Trigonal Ni2CuAl3 from first principles

This crystal was derived from Ni2AgAl3 (P3m1; itself made from Al by substitution) by replacing Ag by Cu.

Method
Our DFT code relaxed the cell in r2SCAN, with our DFT code's soft PAW datasets, plane waves to 500 eV, Gaussian smearing of 0.1 eV. A copy was also relaxed with the hybrid HSE06 (our DFT code) and PBEsol (our DFT code).

Computing times, on virtual CPUs of a shared AMD EPYC server
Method | k-points | One run
r2SCAN (our DFT code) | 16×16×3 | 53 s on 1 CPU
PBEsol (our DFT code) | 16×16×3 | 36 s on 1 CPU
r2SCAN+rVV10 (our DFT code) | 16×16×3 | 35 s on 1 CPU
mBEEF (VASP) | 16×16×3 | not given
HSE06 (our DFT code) | 13×13×3 | 66 s on 4 CPUs
HSE03 (our DFT code) | 13×13×3 | 61 s on 4 CPUs
One run is the wall time to compute the 6-atom cell from scratch, at fixed geometry with those k-points, plus any analysis of its bands, orbitals and charges, which differs between methods.

The properties listed below are for a state with no moment on Ni. HSE06 tends to make a metal's bands too wide and its moments too large, so a GGA is often nearer to measurement. The density of states is a broadened average over interpolated bands, and can be 20% or more from the value at the Fermi level itself.

Structure
{"space_group": "P3m1 (No. 156)", "abc_angstrom": [2.715, 2.715, 12], "angles": [90, 90, 120], "sites": [["Al", "1a", 0, 0, 0.997], ["Al", "1a", 0, 0, 0.4849], ["Al", "1b", 0.3333, 0.6667, 0.6808], ["Ni", "1c", 0.6667, 0.3333, 0.3318], ["Ni", "1c", 0.6667, 0.3333, 0.8381], ["Cu", "1b", 0.3333, 0.6667, 0.1675]]}

Properties
Property | Method and value
Formation energy (eV/atom) | r2SCAN gives −0.208, HSE06 gives −0.227, PBEsol gives −0.215
Volume per atom (Å³) | r2SCAN gives 12.77, HSE06 gives 12.99, PBEsol gives 12.76
Bulk modulus (GPa) | r2SCAN gives 138, PBEsol gives 134
Density of states at E_F (states/eV per atom) | r2SCAN gives 0.42, HSE06 gives 0.27, PBEsol gives 0.44
Shear modulus (GPa) | r2SCAN gives 60, PBEsol gives 55

It has no band gap in r2SCAN, and the states at the Fermi level are mainly Ni d and Al p. It has none in HSE06 or HSE03 either. The force field EAM disagrees on the shear modulus, giving 29 GPa.

Stability
At 0 K, PBEsol finds no imaginary vibration at the zone centre.